Relaxed structures: HfMoN2

In HfMoN2, every Hf atom was replaced by Ti, Zr or Nb. Each began in the structure of HfMoN2, and the atoms and the lattice relaxed within its symmetry.

TiMoN2 (P-3m1), held on the lattice of HfMoN2, relaxed in PBEsol (Quantum ESPRESSO):
{"group": "P-3m1", "cell": {"a": 2.926, "c": 5.759}, "sites": [["Mo", "1a", 0, 0, 0], ["N", "2d", "1/3", "2/3", 0.7444], ["Ti", "1b", 0, 0, 0.5]]}
